Relaxed structures: MgTiO3

In MgTiO3, every Ti atom was replaced by Ge or Sn. Each began in the structure of MgTiO3, and the atoms and the lattice relaxed within its symmetry.

MgSnO3 (R-3), held on the lattice of MgTiO3, relaxed in PBE:
{"group": "R-3", "cell": {"a": 5.096, "c": 14.034}, "sites": [["Mg", "6c", 0, 0, 0.3537], ["O", "18f", 0.0017, 0.6998, 0.2501], ["Sn", "6c", 0, 0, 0.1461]]}
